Crystal record: TaFePtNi (P4mm)

TaFePtNi was built from MoFePtNi (P4mm; itself made from NiMn by substitution) by replacing Mo by Ta.

Structure relaxed by PBE in the program Quantum ESPRESSO. Also run on that structure: LAK (VASP). Relaxed separately: the machine-learned potential PET-OMat-S.

Computing times, on virtual CPUs of a shared server
Method | k-points | One run
PBE (Quantum ESPRESSO) | 13×13×5 | 90 s on 8 CPUs
LAK (VASP) | 13×13×5 | not given
PET-OMat-S | n/a | under 1 s on 1 CPU
One run is the wall time to compute the 4-atom cell from scratch, at fixed geometry with those k-points, plus any analysis of its bands, orbitals and charges, which differs between methods.

The density of states is a broadened average over interpolated bands, and can be 20% or more from the value at the Fermi level itself. The Fermi velocity is from interpolated bands, which at times puts it 10 to 20% too low. Bulk TaFePtNi was computed with parallel spins. At its relaxed geometry under PBE, one antiparallel start ends about 90 meV per magnetic atom higher, and no other order was tried.

The crystal is tetragonal (P4mm). Its primitive cell in POSCAR format:
TaFePtNi
1.0
2.7696 0 0
0 2.7696 0
0 0 7.3807
Fe Ni Ta Pt
1 1 1 1
Direct
0 0 0.4829
0.5 0.5 0.2661
0 0 0.0156
0.5 0.5 0.7354

At 0 K, PET-OMat-S finds no imaginary vibration in a supercell of 64 atoms.

Formation energy (eV/atom): PBE gives −0.237, PET-OMat-S gives −0.235
Spin moment per atom (μB): PBE gives 0.87, LAK gives 1.03
Volume per atom (Å³): PBE gives 14.15, PET-OMat-S gives 14.12
Bulk modulus (GPa): PET-OMat-S gives 193
Density of states at E_F (states/eV per atom): PBE gives 0.95, LAK gives 0.79
Mean Fermi velocity (10⁵ m/s): PBE gives 3.2, LAK gives 3.7

It has no band gap in PBE, and the states at the Fermi level are mainly Fe d, Ta d and Ni d.